Computed properties of RbCuInF6 (P-31c)

This crystal was derived from RbCuAlF6 (P312) by replacing Al by In, then rearranging the In and Cu atoms into a pattern of space group P-31c.

We optimised the atoms and lattice with plane-wave r2SCAN in VASP, keeping the symmetry. For comparison we relaxed it with PBEsol (GPAW) and the machine-learned potential SevenNet-0.

Computing times, on virtual CPUs of a shared Intel Xeon server
Method | k-points | One run
r2SCAN (VASP) | 6×6×3 | not given
r2SCAN (GPAW) | 6×6×3 | 40 min on 8 CPUs
PBEsol (GPAW) | 6×6×3 | 20 min on 8 CPUs
HLE17 (VASP) | 6×6×3 | not given
HSE06 (VASP) | 4×4×2 | not given
SevenNet-0 | n/a | under 1 s on 1 CPU
PBEsol+DMFT (w2dynamics) | 8×8×4 | not given
One run is the wall time to compute the 18-atom cell from scratch, at fixed geometry with those k-points, plus any analysis of its bands, orbitals and charges, which differs between methods. DMFT's k-points and times are for primitive cells, which can have fewer atoms, and one run covers its bands and all the iterations of its loop.

A machine-learned potential finds that this structure, once disturbed, distorts and gains at least 16 meV per atom. r2SCAN often misses the gap of magnetic compounds like this one. The spins were started parallel, and another order may lie lower.

The crystal is trigonal (P-31c). Its primitive cell in POSCAR format:
RbCuInF6
1.0
5.5045 0 0
-2.7522 4.767 0
0 0 12.0385
F In Cu Rb
12 2 2 2
Direct
0.3712 0.9847 0.344
0.3795 0.0015 0.844
0.0049 0.3761 0.344
0.9882 0.3677 0.844
0.6136 0.6185 0.344
0.6219 0.6101 0.844
0.0049 0.6185 0.156
0.9882 0.6101 0.656
0.6136 0.9847 0.156
0.6219 0.0015 0.656
0.3712 0.3761 0.156
0.3795 0.3677 0.656
0.6632 0.3264 0.25
0.3299 0.6598 0.75
0.6632 0.3264 0.75
0.3299 0.6598 0.25
0.9965 0.9931 0
0.9965 0.9931 0.5

Formation energy (eV/atom): r2SCAN gives −2.510, PBEsol gives −2.229, SevenNet-0 gives −2.246
Spin moment per atom (μB): r2SCAN gives 0.11, PBEsol gives 0.11
Volume per atom (Å³): r2SCAN gives 17.55, PBEsol gives 17.56, SevenNet-0 gives 18.16

It has no band gap in r2SCAN. Dynamical mean-field theory (PBEsol+DMFT in w2dynamics; U = 9.4 eV and J = 0.98 eV on Cu d; a static U of 12 eV on F p) describes the paramagnet at 600 K. Such results depend on U and J, and a gap is typically 0.6 eV off. The paramagnet is an insulator, whose states are 71% Cu d just below the gap and 94% just above. It has a gap of about 6.3 eV and unscreened d moments of up to 1.0 μB.

At 0 K, SevenNet-0 finds it unstable, with imaginary vibration at the zone centre (down to 59i cm⁻¹).